Crystal record: Rb2CoNi3F10 (P-1)

The starting structure is that of Cs2Cu3NiF10 (P-1), with Ni replaced by Co, Cs replaced by Rb, and Cu replaced by Ni.

VASP relaxed the atoms and the lattice in PBE+U, with PBE PAW potentials (F, Co, Ni_pv, Rb_sv), a 520 eV cutoff, Gaussian smearing of 0.05 eV, U = 3.32 eV on Co d, U = 6.2 eV on Ni d and 4×4×4 k-points along the computed cell's own vectors. r2SCAN was run once at that geometry, with no U, from the same starting spins. The spins are collinear and spin–orbit coupling is left out, so no moment has an orbital part. An atom's moment is the part within a sphere round it, so the atoms' moments needn't add up to the cell's. In a test, such moments on V to Ni lay typically 0.2 to 0.4 μB from measured ordered moments. In a test, a search of spin orders like the one below ended with antiparallel spins for three in four known antiferromagnets, and with parallel ones for seven in eight ferromagnets.

Computing times, on virtual CPUs of a shared Intel Xeon server
Method | k-points | Work | Runs | Total CPU time
PBE+U (VASP) | 4×4×4 | 1 cell of 16 atoms, relaxed | 10 | 23 h
r2SCAN (VASP) | 4×4×4 | 1 cell of 16 atoms, fixed geometry | 1 | 3.9 h
A total includes any relaxation, mostly from another method's geometry, and further runs for band edges, spin states, other properties or references, whose cells and meshes can differ.

The relaxed crystal lies within 0.1 Å of the higher symmetry C2/m. In a test of crystals so near a higher symmetry, about one in twenty had stopped over 1 meV per atom short of its minimum. The PBE+U formation energy is against the pure elements, each relaxed by the same method but with no U on Co or Ni. It includes the fitted corrections of Wang et al. (2021) that the Materials Project uses: −0.462 eV for each F, −1.638 eV for each Co and −2.541 eV for each Ni. In a test on known compounds, such values lay typically 0.05 eV per atom from measured enthalpies, and over 0.18 in one case of ten. It doesn't show whether the crystal is stable against other compounds.

Net spin moment of the 16-atom cell: PBE+U gives 9.00 μB, r2SCAN gives 9.00 μB
Formation energy: PBE+U gives −2.475 eV/atom
Volume: PBE+U gives 15.39 Å³ per atom

In PBE+U the state given has parallel spins, and a gap at the computed k-points. Its spins started with sizes of 4 μB on Co and 3 μB on Ni. The crystal was first relaxed from a start with parallel spins, and two other patterns of signs were then tried at that geometry. The first state is the one given. The nearest other had antiparallel spins that don't cancel, with a net moment of 1.00 μB for this cell, and lay 72 meV per atom of Co or Ni above it. An order that wasn't tried may lie lower. The relaxation kept the symmetry of the atoms and their starting spins. Any distortions of under 0.02 Å were then averaged out.

The crystal is triclinic (P-1). Its 16-atom cell in extended XYZ format, in Å:
16
Lattice="6.2364 0.2513 -0.0664 2.8074 6.4876 -0.0332 3.093 2.3768 6.1607" pbc="T T T"
F 7.539 5.389 0.298
F 4.598 3.726 5.764
F 9.136 7.128 1.843
F 3.001 1.988 4.218
F 5.843 6.985 1.882
F 4.433 5.889 4.264
F 6.294 2.131 4.179
F 7.704 3.226 1.797
F 7.715 3.914 5.942
F 4.422 5.202 0.119
Co 1.547 1.188 3.08
Ni 0 0 0
Ni 3.118 0.126 -0.033
Ni 1.404 3.244 -0.017
Rb 4.568 3.209 2.272
Rb 7.569 5.906 3.789

Spin moments in μB, in the same order of atoms:
PBE+U: 0.07 0.07 0.05 0.05 0.05 0.07 0.05 0.07 0.05 0.05 2.80 1.84 1.84 1.83 0.00 0.00
r2SCAN: 0.10 0.10 0.08 0.08 0.08 0.10 0.08 0.10 0.07 0.07 2.82 1.77 1.77 1.70 0.00 0.00